Relaxed structures: CrPS4

In a sheet of CrPS4, every Cr atom was replaced by Al or Co. Each began in the structure of CrPS4, and the atoms and the in-plane lattice relaxed within its symmetry.

A sheet of AlPS4, relaxed in PBEsol (GPAW):
12
Lattice="6.5279 0.0223 0 -2.5203 6.0218 0 0 0 16.7137" pbc="T T F"
S 3.339 2.338 6.527
S -1.308 5.153 6.527
S 0.1 2.177 7.157
P 4.883 3.356 7.372
S 1.863 5.359 7.419
Al 0.006 0.009 8.357
Al 2.06 3.107 8.357
S 4.211 3.802 9.295
P 1.191 5.804 9.342
S 1.966 0.94 9.556
S 5.256 0.801 10.187
S 0.854 3.986 10.187

A sheet of AlPS4, held on the lattice of CrPS4, relaxed in PBEsol (GPAW):
12
Lattice="6.4761 0.006 0 -2.5152 5.9678 0 0 0 16.6378" pbc="T T F"
S 3.286 2.302 6.469
S -1.314 5.125 6.469
S 0.097 2.153 7.099
P 4.832 3.314 7.313
S 1.824 5.308 7.393
Al 0.01 0.016 8.319
Al 2.032 3.065 8.319
S 4.179 3.746 9.245
P 1.172 5.74 9.325
S 1.945 0.928 9.539
S 5.232 0.784 10.169
S 0.841 3.923 10.169
